Relaxed structures: CaSi2O5

In CaSi2O5, one Si atom in 8 (site 5 of 5) was replaced by V, Fe or Sn. All runs used one cell of 32 atoms, in which the atoms and the lattice relaxed.

CaSi2O5 (P-1), relaxed in r2SCAN+rVV10:
{"group": "P-1", "cell": {"a": 6.467, "b": 7.23, "c": 7.528, "alpha": 69.52, "beta": 82.03, "gamma": 84.72}, "sites": [["Ca", "2i", 0.1166, 0.5291, 0.2128], ["Ca", "2i", 0.3208, 0.9603, 0.3187], ["O", "2i", 0.0274, 0.8471, 0.2423], ["O", "2i", 0.0644, 0.1992, 0.3847], ["O", "2i", 0.1199, 0.8053, 0.9341], ["O", "2i", 0.2138, 0.496, 0.8978], ["O", "2i", 0.2475, 0.4003, 0.5369], ["O", "2i", 0.2558, 0.099, 0.9848], ["O", "2i", 0.3248, 0.9986, 0.6327], ["O", "2i", 0.3842, 0.6895, 0.5792], ["O", "2i", 0.4492, 0.6573, 0.2547], ["O", "2i", 0.4772, 0.279, 0.1243], ["Si", "1a", 0, 0, 0], ["Si", "1h", 0.5, 0.5, 0.5], ["Si", "2i", 0.1545, 0.1847, 0.5771], ["Si", "2i", 0.2967, 0.7465, 0.7761], ["Si", "2i", 0.3739, 0.3019, 0.93]]}

V substituting for Si (site 5 of 5) in CaSi2O5 (P-1), 1 in 8, spin-polarized, relaxed in HSE06:
32
Lattice="6.5525 0.0329 0.0318 0.6953 7.2843 0.0069 1.182 2.5717 7.0994" pbc="T T T"
Si 7.206 7.284 0.048
O 5.509 6.606 0.143
O 5.966 1.609 0.504
Si 4.647 5.286 0.527
O 5.559 3.938 0.702
O 3.43 2.371 1.018
Ca 1.322 4.413 1.522
Si 5.001 2.438 1.603
O 1.014 6.793 1.704
O 3.696 5.445 1.853
Ca 3.1 7.808 2.336
O 4.841 0.987 2.616
O 1.107 2.496 2.809
O 4.794 3.365 2.982
Si 6.546 7.051 2.992
O 5.879 5.582 3.205
Si 4.258 4.947 3.556
O 2.613 4.307 3.931
O 3.726 6.549 4.145
Si 1.894 2.855 4.15
O 7.326 7.411 4.338
O 3.603 8.918 4.534
Ca 5.359 2.072 4.805
O 4.84 4.454 5.194
O 7.417 3.093 5.444
Si 3.423 7.482 5.536
Ca 7.07 5.489 5.606
O 2.796 6.017 6.345
O 4.942 7.576 6.273
V 3.735 4.559 6.601
O 2.408 8.268 6.618
O 2.882 3.125 7.038

V substituting for Si (site 5 of 5) in CaSi2O5 (P-1), 1 in 8, spin-polarized, relaxed in PBEsol:
32
Lattice="6.4605 0.0422 -0.0524 0.6958 7.2805 0.0067 1.0774 2.5802 7.0914" pbc="T T T"
Si 7.121 7.292 -0.034
O 5.423 6.629 0.06
O 5.872 1.617 0.419
Si 4.594 5.284 0.466
O 5.546 3.959 0.683
O 3.37 2.44 1.024
Ca 1.375 4.405 1.499
Si 4.99 2.466 1.587
O 1.022 6.773 1.721
O 3.634 5.461 1.789
Ca 3.077 7.833 2.282
O 4.77 1.001 2.581
O 0.95 2.467 2.739
O 4.711 3.383 2.969
Si 6.493 7.058 2.958
O 5.798 5.6 3.221
Si 4.146 4.957 3.503
O 2.471 4.307 3.792
Si 1.744 2.862 4.087
O 3.605 6.549 4.067
O 7.278 7.445 4.312
O 3.476 8.922 4.475
Ca 5.175 2.062 4.772
O 4.674 4.452 5.157
O 7.216 3.126 5.335
Ca 6.847 5.505 5.542
Si 3.251 7.47 5.463
O 4.811 7.522 6.188
O 2.629 6.003 6.266
V 3.617 4.579 6.592
O 2.31 8.27 6.615
O 2.782 3.119 7.032

V substituting for Si (site 5 of 5) in CaSi2O5 (P-1), 1 in 8, spin-polarized, relaxed in r2SCAN:
32
Lattice="6.5047 0.0436 0.0048 0.7021 7.2839 0.0018 1.1483 2.5709 7.1022" pbc="T T T"
Si 7.166 7.293 0.018
O 5.466 6.625 0.113
O 5.923 1.619 0.479
Si 4.624 5.292 0.502
O 5.551 3.957 0.699
O 3.396 2.414 1.03
Ca 1.353 4.406 1.516
Si 4.985 2.455 1.599
O 1.021 6.785 1.705
O 3.671 5.453 1.827
Ca 3.094 7.819 2.314
O 4.805 0.994 2.605
O 1.045 2.482 2.795
O 4.76 3.377 2.979
Si 6.523 7.059 2.98
O 5.849 5.595 3.211
Si 4.217 4.954 3.538
O 2.56 4.306 3.883
Si 1.84 2.857 4.132
O 3.685 6.549 4.118
O 7.308 7.432 4.324
O 3.563 8.923 4.516
Ca 5.285 2.073 4.799
O 4.783 4.458 5.181
O 7.337 3.11 5.416
Si 3.368 7.477 5.51
Ca 6.98 5.502 5.584
O 4.898 7.55 6.245
O 2.734 6.01 6.31
V 3.69 4.56 6.603
O 2.376 8.265 6.614
O 2.855 3.103 7.045

V substituting for Si (site 5 of 5) in CaSi2O5 (P-1), 1 in 8, spin-polarized, relaxed in r2SCAN+rVV10:
32
Lattice="6.4501 0.0498 -0.021 0.7033 7.2669 0 1.113 2.5667 7.086" pbc="T T T"
Si 7.114 7.283 -0.009
O 5.415 6.627 0.092
O 5.877 1.622 0.454
Si 4.59 5.284 0.482
O 5.528 3.959 0.694
O 3.364 2.437 1.026
Ca 1.369 4.392 1.506
Si 4.964 2.462 1.59
O 1.026 6.765 1.703
O 3.637 5.446 1.804
Ca 3.082 7.81 2.289
O 4.765 0.998 2.588
O 0.991 2.466 2.769
O 4.715 3.378 2.968
Si 6.487 7.048 2.96
O 5.808 5.588 3.205
Si 4.17 4.947 3.515
O 2.506 4.299 3.839
Si 1.785 2.853 4.106
O 3.638 6.533 4.087
O 7.272 7.43 4.304
O 3.514 8.904 4.488
Ca 5.205 2.066 4.783
O 4.72 4.449 5.16
O 7.245 3.115 5.374
Si 3.303 7.455 5.475
Ca 6.884 5.501 5.552
O 4.842 7.513 6.207
O 2.673 5.991 6.272
V 3.639 4.554 6.583
O 2.334 8.246 6.596
O 2.821 3.087 7.024

Fe substituting for Si (site 5 of 5) in CaSi2O5 (P-1), 1 in 8, spin-polarized, relaxed in HSE06:
32
Lattice="6.6142 0.0248 -0.0048 0.6926 7.2188 -0.0148 1.1491 2.5295 7.1012" pbc="T T T"
Si 7.24 7.214 0.005
O 5.565 6.521 0.057
O 5.983 1.575 0.481
Si 4.687 5.224 0.484
O 5.609 3.895 0.688
O 3.473 2.308 0.99
Ca 1.378 4.316 1.483
Si 5.018 2.399 1.582
O 0.985 6.691 1.695
O 3.729 5.409 1.8
Ca 3.108 7.759 2.279
O 4.892 0.963 2.614
O 1.093 2.449 2.813
O 4.808 3.333 2.968
Si 6.599 6.962 2.956
O 5.89 5.525 3.189
Si 4.266 4.914 3.507
O 2.624 4.255 3.873
Si 1.883 2.826 4.148
O 3.717 6.486 4.099
O 7.378 7.324 4.304
O 2.917 1.626 4.542
Ca 5.394 2.027 4.768
O 4.861 4.456 5.179
O 7.455 3.052 5.4
Si 3.423 7.39 5.498
Ca 7.089 5.429 5.593
O 4.941 7.465 6.238
O 2.755 5.917 6.309
Fe 3.735 4.465 6.519
O 2.423 8.175 6.603
O 2.761 3.154 7.098

Fe substituting for Si (site 5 of 5) in CaSi2O5 (P-1), 1 in 8, spin-polarized, relaxed in PBEsol:
32
Lattice="6.5316 0.0312 -0.0877 0.6913 7.2158 -0.0187 1.048 2.5341 7.0835" pbc="T T T"
Si 7.159 7.216 -0.078
O 1.609 0.615 0.001
O 5.484 6.54 -0.021
O 5.901 1.582 0.394
Si 4.637 5.219 0.424
O 5.602 3.914 0.665
O 3.428 2.366 0.971
Ca 1.425 4.302 1.446
Si 5.01 2.421 1.555
O 3.669 5.418 1.739
O 0.993 6.671 1.708
Ca 3.089 7.787 2.218
O 4.824 0.97 2.571
O 0.954 2.428 2.736
O 4.729 3.343 2.947
Si 6.551 6.967 2.913
O 5.818 5.539 3.197
Si 4.165 4.92 3.453
O 2.498 4.254 3.751
O 3.603 6.486 4.016
Si 1.742 2.832 4.085
O 7.333 7.359 4.269
O 2.794 1.629 4.479
Ca 5.211 2.012 4.734
O 4.715 4.457 5.137
O 7.26 3.075 5.285
Si 3.255 7.375 5.42
Ca 6.881 5.441 5.516
O 4.812 7.42 6.146
O 2.598 5.901 6.221
Fe 3.61 4.472 6.487
O 2.325 8.174 6.588

Fe substituting for Si (site 5 of 5) in CaSi2O5 (P-1), 1 in 8, spin-polarized, relaxed in r2SCAN:
32
Lattice="6.5664 0.0327 -0.0381 0.6963 7.2186 -0.019 1.1081 2.5298 7.0983" pbc="T T T"
O 1.611 0.608 0
O 5.522 6.537 0.025
Si 7.198 7.223 -0.03
O 5.937 1.583 0.448
Si 4.662 5.228 0.457
O 5.603 3.913 0.683
O 3.444 2.351 0.986
Ca 1.406 4.309 1.472
Si 5.004 2.414 1.571
O 0.988 6.684 1.699
O 3.703 5.415 1.772
Ca 3.099 7.771 2.252
O 4.852 0.966 2.595
O 1.029 2.437 2.788
Si 6.572 6.969 2.939
O 4.769 3.342 2.958
O 5.857 5.535 3.196
Si 4.221 4.918 3.486
O 2.566 4.254 3.822
Si 1.82 2.828 4.125
O 3.671 6.484 4.068
O 7.354 7.347 4.286
O 2.861 1.628 4.52
Ca 5.306 2.025 4.76
O 4.798 4.452 5.16
O 7.364 3.065 5.358
Si 3.357 7.383 5.467
Ca 6.991 5.44 5.56
O 4.888 7.442 6.203
O 2.684 5.916 6.271
Fe 3.679 4.467 6.509
O 2.386 8.175 6.596

Fe substituting for Si (site 5 of 5) in CaSi2O5 (P-1), 1 in 8, spin-polarized, relaxed in r2SCAN+rVV10:
32
Lattice="6.5102 0.0413 -0.0633 0.7 7.2012 -0.0203 1.0746 2.5262 7.084" pbc="T T T"
Si 7.146 7.213 -0.056
O 1.612 0.594 -0.006
O 5.469 6.541 0.006
O 5.891 1.59 0.424
Si 4.628 5.221 0.44
O 5.581 3.92 0.679
O 3.413 2.379 0.98
Ca 1.419 4.291 1.458
Si 4.98 2.423 1.562
O 0.995 6.663 1.697
O 3.669 5.409 1.753
Ca 3.088 7.763 2.231
O 4.808 0.97 2.575
O 0.978 2.425 2.766
O 4.725 3.343 2.948
Si 6.537 6.959 2.919
O 5.818 5.531 3.191
Si 4.177 4.912 3.465
O 2.516 4.248 3.787
O 3.627 6.471 4.04
Si 1.768 2.826 4.102
O 7.321 7.347 4.263
O 2.813 1.629 4.498
Ca 5.228 2.019 4.743
O 4.74 4.443 5.138
O 7.271 3.074 5.318
Si 3.295 7.363 5.435
Ca 6.898 5.443 5.53
O 2.629 5.896 6.238
O 4.834 7.408 6.168
Fe 3.631 4.458 6.489
O 2.344 8.155 6.578

Sn substituting for Si (site 5 of 5) in CaSi2O5 (P-1), 1 in 8, relaxed in HSE06:
32
Lattice="6.7399 0.005 0.0406 0.6836 7.3325 -0.0047 1.2111 2.573 7.1063" pbc="T T T"
O 1.676 0.494 0.038
O 5.608 6.613 0.14
Si 7.408 7.33 0.054
O 6.128 1.606 0.526
Si 4.699 5.318 0.536
O 5.587 3.938 0.639
O 3.539 2.269 1.004
Ca 1.07 4.46 1.434
Si 5.073 2.395 1.573
O 0.983 6.849 1.698
O 3.785 5.439 1.909
Ca 3.15 7.83 2.339
O 4.976 0.963 2.633
O 1.262 2.642 2.823
O 4.949 3.344 2.949
Si 6.673 7.075 2.96
O 6.028 5.59 3.072
Si 4.468 4.953 3.526
Si 2.006 2.863 4.205
O 2.899 4.245 4.23
O 3.874 6.528 4.209
O 7.443 7.406 4.322
O 3.631 8.904 4.521
Ca 5.593 2.045 4.789
O 5.231 4.466 5.102
O 7.667 3.092 5.465
Ca 7.292 5.516 5.642
Si 3.459 7.526 5.572
O 4.956 7.658 6.332
Sn 3.819 4.547 6.405
O 2.743 6.136 6.396
O 2.374 8.338 6.589

Sn substituting for Si (site 5 of 5) in CaSi2O5 (P-1), 1 in 8, relaxed in PBEsol:
32
Lattice="6.647 0.0177 -0.003 0.688 7.3469 -0.0058 1.1531 2.5832 7.1095" pbc="T T T"
O 1.688 0.45 0.035
Si 7.304 7.348 0.011
O 5.529 6.664 0.111
O 6.05 1.626 0.474
Si 4.656 5.334 0.515
O 5.578 3.968 0.646
O 3.464 2.352 1.007
Ca 1.177 4.476 1.44
Si 5.028 2.436 1.554
O 1.004 6.855 1.708
O 3.701 5.453 1.872
Ca 3.128 7.874 2.316
O 4.892 0.98 2.602
O 1.174 2.61 2.79
Si 6.604 7.103 2.939
O 4.858 3.36 2.951
O 5.957 5.607 3.063
Si 4.379 4.973 3.505
Si 1.915 2.869 4.182
O 2.78 4.282 4.178
O 3.79 6.557 4.163
O 7.37 7.455 4.312
O 3.583 8.938 4.508
Ca 5.443 2.042 4.768
O 5.134 4.478 5.082
O 7.497 3.111 5.418
Si 3.367 7.536 5.539
Ca 7.141 5.553 5.607
O 4.889 7.633 6.287
Sn 3.721 4.552 6.397
O 2.639 6.151 6.371
O 2.307 8.346 6.594

Sn substituting for Si (site 5 of 5) in CaSi2O5 (P-1), 1 in 8, relaxed in r2SCAN:
32
Lattice="6.6621 0.0197 0.015 0.6918 7.3396 -0.0091 1.1757 2.5759 7.1167" pbc="T T T"
O 1.68 0.465 0.037
Si 7.327 7.344 0.024
O 5.539 6.65 0.119
O 6.059 1.621 0.498
Si 4.663 5.33 0.517
O 5.576 3.968 0.649
O 3.486 2.339 1.009
Ca 1.167 4.466 1.446
Si 5.035 2.428 1.565
O 0.991 6.849 1.697
O 3.729 5.448 1.881
Ca 3.132 7.853 2.329
O 4.911 0.976 2.615
O 1.196 2.607 2.817
O 4.884 3.361 2.949
Si 6.621 7.096 2.947
O 5.971 5.612 3.084
Si 4.403 4.967 3.515
Si 1.944 2.864 4.196
O 2.811 4.265 4.184
O 3.812 6.544 4.185
O 7.399 7.443 4.304
O 3.604 8.929 4.523
Ca 5.483 2.047 4.781
O 5.152 4.473 5.095
O 7.547 3.106 5.447
Ca 7.182 5.544 5.619
Si 3.401 7.529 5.555
O 4.908 7.629 6.311
Sn 3.756 4.545 6.417
O 2.68 6.139 6.381
O 2.335 8.34 6.593

Sn substituting for Si (site 5 of 5) in CaSi2O5 (P-1), 1 in 8, relaxed in r2SCAN+rVV10:
32
Lattice="6.5811 0.0345 -0.0108 0.6997 7.3229 -0.0068 1.1396 2.5769 7.1105" pbc="T T T"
O 1.682 0.44 0.032
Si 7.246 7.336 -0.001
O 5.472 6.665 0.1
O 5.989 1.632 0.47
Si 4.625 5.327 0.504
O 5.554 3.982 0.66
O 3.433 2.398 1.011
Ca 1.246 4.451 1.453
Si 4.994 2.452 1.556
O 0.998 6.823 1.697
O 3.681 5.449 1.858
Ca 3.108 7.851 2.321
O 4.844 0.988 2.591
O 1.132 2.576 2.805
O 4.82 3.37 2.943
Si 6.564 7.093 2.931
O 5.912 5.614 3.098
Si 4.335 4.966 3.503
O 2.728 4.278 4.124
Si 1.886 2.864 4.177
O 3.754 6.542 4.161
O 7.35 7.456 4.28
O 3.571 8.928 4.518
Ca 5.382 2.048 4.763
O 5.063 4.462 5.082
O 7.428 3.123 5.415
Si 3.339 7.514 5.531
Ca 7.062 5.562 5.587
O 4.856 7.586 6.285
Sn 3.693 4.538 6.419
O 2.617 6.125 6.352
O 2.294 8.322 6.586
